Crystal record: Rb3BrI2 (P4/mmm)

Rb3BrI2 was modelled from Cs3BrI2 (P4/mmm; itself made from CsI by substitution) by replacing Cs by Rb.

Method
Structure relaxed by PBEsol in the program VASP. Also run on that structure: the hybrid HSE06@PBE (GPAW) and r2SCAN (GPAW). Relaxed separately: the machine-learned potential PET-OMAD-S.

The HSE06@PBE k-mesh misses a band edge, which was reached by a step of 0.08 eV along the PBEsol bands. Spin-orbit coupling is left out of the properties listed below, though the crystal holds I. The formation energy's elemental references include the Br2 molecule and the I2 molecule.

Properties
Band gap (eV): PBEsol gives 3.32, HSE06@PBE gives 4.38, r2SCAN gives 4.20
Formation energy (eV/atom): PBEsol gives −1.684, PET-OMAD-S gives −1.654
Volume per atom (Å³): PBEsol gives 38.85, PET-OMAD-S gives 38.72
Mean static permittivity: PBEsol gives 8.4
Bulk modulus (GPa): PBEsol gives 15, PET-OMAD-S gives 14
Harmonic-mean electron mass (m_e): PBEsol gives 0.289
Harmonic-mean hole mass (m_e): PBEsol gives 0.90
Mean electronic permittivity: PBEsol gives 3.26
Shear modulus (GPa): PBEsol gives 8, PET-OMAD-S gives 8
Highest TO phonon at Γ (cm⁻¹): PBEsol gives 99, PET-OMAD-S gives 97

In PBEsol the gap is indirect; the valence edge is mainly I p; the conduction edge is mainly Rb s and I s.

Stability
At 0 K, PBEsol finds no imaginary vibration at the zone centre.

Structure
The crystal is tetragonal (P4/mmm). Its primitive cell in POSCAR format:
Rb3BrI2
1.0
-4.2663 0 0
0 -4.2663 0
0 0 12.8071
Br I Rb
1 2 3
Direct
0.5 0.5 0
0.5 0.5 0.3284
0.5 0.5 0.6716
0 0 0.844
0 0 0.156
0 0 0.5

Computing times, on virtual CPUs of a shared server
Method | k-points | One run
PBEsol (VASP) | 6×6×2 | not given
r2SCAN (GPAW) | 6×6×2 | 3.2 min on 2 CPUs
HSE06@PBE (GPAW) | 3×3×1 | 27 s on 2 CPUs
PET-OMAD-S | n/a | under 1 s on 1 CPU
One run is the wall time to compute the 6-atom cell from scratch, at fixed geometry with those k-points, plus any analysis of its bands, orbitals and charges, which differs between methods.